Relaxed structures: CdHg3Te4

Biaxial strain was applied to CdHg3Te4 in the (100) plane. Positive strain is tensile. The atoms and the rest of the lattice relaxed, so that the only stress is the imposed one.

CdHg3Te4 (I-42m), relaxed in r2SCAN (our DFT code):
{"group": "I-42m", "cell": {"a": 6.569, "c": 13.143}, "sites": [["Cd", "2b", 0, 0, 0.5], ["Hg", "2a", 0, 0, 0], ["Hg", "4d", 0, 0.5, 0.25], ["Te", "8i", 0.2496, 0.2496, 0.6248]]}

CdHg3Te4 (I-42m), relaxed in vdW-DF3-opt1 (Quantum ESPRESSO):
{"group": "I-42m", "cell": {"a": 6.552, "c": 13.111}, "sites": [["Cd", "2b", 0, 0, 0.5], ["Hg", "2a", 0, 0, 0], ["Hg", "4d", 0, 0.5, 0.25], ["Te", "8i", 0.2491, 0.2491, 0.6246]]}

CdHg3Te4 (I-42m), relaxed in r2SCAN+rVV10 (our DFT code):
{"group": "I-42m", "cell": {"a": 6.524, "c": 13.051}, "sites": [["Cd", "2b", 0, 0, 0.5], ["Hg", "2a", 0, 0, 0], ["Hg", "4d", 0, 0.5, 0.25], ["Te", "8i", 0.2496, 0.2496, 0.6248]]}

CdHg3Te4 (I-42m), relaxed in HISS+SOC (our DFT code):
{"group": "I-42m", "cell": {"a": 6.497, "c": 13.002}, "sites": [["Cd", "2b", 0, 0, 0.5], ["Hg", "2a", 0, 0, 0], ["Hg", "4d", 0, 0.5, 0.25], ["Te", "8i", 0.2492, 0.2492, 0.1253]]}

CdHg3Te4 (I-42m), -2% biaxial strain in the (100) plane, relaxed in r2SCAN (our DFT code):
{"group": "I222", "cell": {"a": 6.437, "b": 6.748, "c": 12.881}, "sites": [["Cd", "2c", 0, 0, 0.5], ["Hg", "2a", 0, 0, 0], ["Hg", "4j", 0, 0.5, 0.2495], ["Te", "8k", 0.2493, 0.2499, 0.3753]]}

CdHg3Te4 (I-42m), -2% biaxial strain in the (100) plane, relaxed in PBEsol (our DFT code):
{"group": "I222", "cell": {"a": 6.374, "b": 6.683, "c": 12.754}, "sites": [["Cd", "2c", 0, 0, 0.5], ["Hg", "2a", 0, 0, 0], ["Hg", "4j", 0, 0.5, 0.2494], ["Te", "8k", 0.2492, 0.2499, 0.3753]]}

CdHg3Te4 (I-42m), -2% biaxial strain in the (100) plane, relaxed in r2SCAN+rVV10 (our DFT code):
{"group": "I222", "cell": {"a": 6.393, "b": 6.71, "c": 12.789}, "sites": [["Cd", "2c", 0, 0, 0.5], ["Hg", "2a", 0, 0, 0], ["Hg", "4j", 0, 0.5, 0.2493], ["Te", "8k", 0.2491, 0.2501, 0.3752]]}

CdHg3Te4 (I-42m), -2% biaxial strain in the (100) plane, relaxed in HSE06 (our DFT code):
{"group": "I222", "cell": {"a": 6.427, "b": 6.722, "c": 12.856}, "sites": [["Cd", "2c", 0, 0, 0.5], ["Hg", "2a", 0, 0, 0], ["Hg", "4j", 0, 0.5, 0.2493], ["Te", "8k", 0.2496, 0.2504, 0.3751]]}

CdHg3Te4 (I-42m), -2% biaxial strain in the (100) plane, relaxed in HISS+SOC (our DFT code):
{"group": "I222", "cell": {"a": 6.367, "b": 6.66, "c": 12.742}, "sites": [["Cd", "2c", 0, 0, 0.5], ["Hg", "2a", 0, 0, 0], ["Hg", "4j", 0, 0.5, 0.2495], ["Te", "8k", 0.2495, 0.2489, 0.8747]]}

CdHg3Te4 (I-42m), -1% biaxial strain in the (100) plane, relaxed in r2SCAN (our DFT code):
{"group": "I222", "cell": {"a": 6.503, "b": 6.66, "c": 13.012}, "sites": [["Cd", "2c", 0, 0, 0.5], ["Hg", "2a", 0, 0, 0], ["Hg", "4j", 0, 0.5, 0.2498], ["Te", "8k", 0.2495, 0.2497, 0.3752]]}

CdHg3Te4 (I-42m), -1% biaxial strain in the (100) plane, relaxed in PBEsol (our DFT code):
{"group": "I222", "cell": {"a": 6.439, "b": 6.594, "c": 12.884}, "sites": [["Cd", "2c", 0, 0, 0.5], ["Hg", "2a", 0, 0, 0], ["Hg", "4j", 0, 0.5, 0.2498], ["Te", "8k", 0.2494, 0.2498, 0.3752]]}

CdHg3Te4 (I-42m), -1% biaxial strain in the (100) plane, relaxed in r2SCAN+rVV10 (our DFT code):
{"group": "I222", "cell": {"a": 6.459, "b": 6.618, "c": 12.92}, "sites": [["Cd", "2c", 0, 0, 0.5], ["Hg", "2a", 0, 0, 0], ["Hg", "4j", 0, 0.5, 0.2497], ["Te", "8k", 0.2494, 0.2498, 0.3752]]}

CdHg3Te4 (I-42m), -1% biaxial strain in the (100) plane, relaxed in HSE06 (our DFT code):
{"group": "I222", "cell": {"a": 6.492, "b": 6.638, "c": 12.987}, "sites": [["Cd", "2c", 0, 0, 0.5], ["Hg", "2a", 0, 0, 0], ["Hg", "4j", 0, 0.5, 0.2497], ["Te", "8k", 0.2498, 0.2502, 0.3751]]}

CdHg3Te4 (I-42m), -1% biaxial strain in the (100) plane, relaxed in HISS+SOC (our DFT code):
{"group": "I222", "cell": {"a": 6.431, "b": 6.577, "c": 12.872}, "sites": [["Cd", "2c", 0, 0, 0.5], ["Hg", "2a", 0, 0, 0], ["Hg", "4j", 0, 0.5, 0.2497], ["Te", "8k", 0.2494, 0.249, 0.8747]]}

CdHg3Te4 (I-42m), +1% biaxial strain in the (100) plane, relaxed in r2SCAN (our DFT code):
{"group": "I222", "cell": {"a": 6.476, "b": 6.634, "c": 13.275}, "sites": [["Cd", "2c", 0, 0, 0.5], ["Hg", "2a", 0, 0, 0], ["Hg", "4j", 0, 0.5, 0.2498], ["Te", "8k", 0.2495, 0.2497, 0.6248]]}

CdHg3Te4 (I-42m), +1% biaxial strain in the (100) plane, relaxed in PBEsol (our DFT code):
{"group": "I222", "cell": {"a": 6.411, "b": 6.569, "c": 13.144}, "sites": [["Cd", "2c", 0, 0, 0.5], ["Hg", "2a", 0, 0, 0], ["Hg", "4j", 0, 0.5, 0.2498], ["Te", "8k", 0.2495, 0.2497, 0.6248]]}

CdHg3Te4 (I-42m), +1% biaxial strain in the (100) plane, relaxed in r2SCAN+rVV10 (our DFT code):
{"group": "I222", "cell": {"a": 6.428, "b": 6.589, "c": 13.181}, "sites": [["Cd", "2c", 0, 0, 0.5], ["Hg", "2a", 0, 0, 0], ["Hg", "4j", 0, 0.5, 0.2497], ["Te", "8k", 0.2495, 0.2498, 0.6248]]}

CdHg3Te4 (I-42m), +1% biaxial strain in the (100) plane, relaxed in HSE06 (our DFT code):
{"group": "I222", "cell": {"a": 6.482, "b": 6.623, "c": 13.249}, "sites": [["Cd", "2c", 0, 0, 0.5], ["Hg", "2a", 0, 0, 0], ["Hg", "4j", 0, 0.5, 0.2496], ["Te", "8k", 0.2498, 0.2503, 0.625]]}

CdHg3Te4 (I-42m), +1% biaxial strain in the (100) plane, relaxed in HISS+SOC (our DFT code):
{"group": "I222", "cell": {"a": 6.422, "b": 6.561, "c": 13.133}, "sites": [["Cd", "2c", 0, 0, 0.5], ["Hg", "2a", 0, 0, 0], ["Hg", "4j", 0, 0.5, 0.2497], ["Te", "8k", 0.2494, 0.2489, 0.1254]]}

CdHg3Te4 (I-42m), +2% biaxial strain in the (100) plane, relaxed in r2SCAN (our DFT code):
{"group": "I222", "cell": {"a": 6.384, "b": 6.7, "c": 13.407}, "sites": [["Cd", "2c", 0, 0, 0.5], ["Hg", "2a", 0, 0, 0], ["Hg", "4j", 0, 0.5, 0.2496], ["Te", "8k", 0.2493, 0.2498, 0.6248]]}

CdHg3Te4 (I-42m), +2% biaxial strain in the (100) plane, relaxed in PBEsol (our DFT code):
{"group": "I222", "cell": {"a": 6.32, "b": 6.634, "c": 13.274}, "sites": [["Cd", "2c", 0, 0, 0.5], ["Hg", "2a", 0, 0, 0], ["Hg", "4j", 0, 0.5, 0.2496], ["Te", "8k", 0.2493, 0.2499, 0.6248]]}

CdHg3Te4 (I-42m), +2% biaxial strain in the (100) plane, relaxed in vdW-DF3-opt1 (Quantum ESPRESSO):
{"group": "I222", "cell": {"a": 6.359, "b": 6.683, "c": 13.373}, "sites": [["Cd", "2c", 0, 0, 0.5], ["Hg", "2a", 0, 0, 0], ["Hg", "4j", 0, 0.5, 0.2496], ["Te", "8k", 0.2488, 0.2494, 0.6246]]}

CdHg3Te4 (I-42m), +2% biaxial strain in the (100) plane, relaxed in r2SCAN+rVV10 (our DFT code):
{"group": "I222", "cell": {"a": 6.331, "b": 6.654, "c": 13.311}, "sites": [["Cd", "2c", 0, 0, 0.5], ["Hg", "2a", 0, 0, 0], ["Hg", "4j", 0, 0.5, 0.2495], ["Te", "8k", 0.2492, 0.25, 0.6248]]}

CdHg3Te4 (I-42m), +2% biaxial strain in the (100) plane, relaxed in HSE06 (our DFT code):
{"group": "I222", "cell": {"a": 6.395, "b": 6.689, "c": 13.381}, "sites": [["Cd", "2c", 0, 0, 0.5], ["Hg", "2a", 0, 0, 0], ["Hg", "4j", 0, 0.5, 0.2493], ["Te", "8k", 0.2496, 0.2505, 0.625]]}

CdHg3Te4 (I-42m), +2% biaxial strain in the (100) plane, relaxed in HISS+SOC (our DFT code):
{"group": "I222", "cell": {"a": 6.337, "b": 6.626, "c": 13.263}, "sites": [["Cd", "2c", 0, 0, 0.5], ["Hg", "2a", 0, 0, 0], ["Hg", "4j", 0, 0.5, 0.2494], ["Te", "8k", 0.2495, 0.2488, 0.1254]]}

CdHg3Te4 (I-42m), +2% biaxial strain in the (100) plane, other dimensions held, relaxed in r2SCAN (our DFT code):
{"group": "I222", "cell": {"a": 6.569, "b": 6.7, "c": 13.407}, "sites": [["Cd", "2c", 0, 0, 0.5], ["Hg", "2a", 0, 0, 0], ["Hg", "4j", 0, 0.5, 0.2499], ["Te", "8k", 0.2496, 0.2497, 0.6248]]}

CdHg3Te4 (I-42m), +2% biaxial strain in the (100) plane, other dimensions held, relaxed in PBEsol (our DFT code):
{"group": "I222", "cell": {"a": 6.504, "b": 6.634, "c": 13.274}, "sites": [["Cd", "2c", 0, 0, 0.5], ["Hg", "2a", 0, 0, 0], ["Hg", "4j", 0, 0.5, 0.2499], ["Te", "8k", 0.2496, 0.2498, 0.6248]]}

CdHg3Te4 (I-42m), +2% biaxial strain in the (100) plane, other dimensions held, relaxed in r2SCAN+rVV10 (our DFT code):
{"group": "I222", "cell": {"a": 6.524, "b": 6.654, "c": 13.311}, "sites": [["Cd", "2c", 0, 0, 0.5], ["Hg", "2a", 0, 0, 0], ["Hg", "4j", 0, 0.5, 0.2499], ["Te", "8k", 0.2496, 0.2498, 0.6248]]}

CdHg3Te4 (I-42m), +2% biaxial strain in the (100) plane, other dimensions held, relaxed in HSE06 (our DFT code):
{"group": "I222", "cell": {"a": 6.558, "b": 6.689, "c": 13.381}, "sites": [["Cd", "2c", 0, 0, 0.5], ["Hg", "2a", 0, 0, 0], ["Hg", "4j", 0, 0.5, 0.2497], ["Te", "8k", 0.2499, 0.2503, 0.625]]}

CdHg3Te4 (I-42m), +2% biaxial strain in the (100) plane, other dimensions held, relaxed in HISS+SOC (our DFT code):
{"group": "I222", "cell": {"a": 6.496, "b": 6.626, "c": 13.263}, "sites": [["Cd", "2c", 0, 0, 0.5], ["Hg", "2a", 0, 0, 0], ["Hg", "4j", 0, 0.5, 0.2498], ["Te", "8k", 0.2491, 0.2489, 0.1254]]}
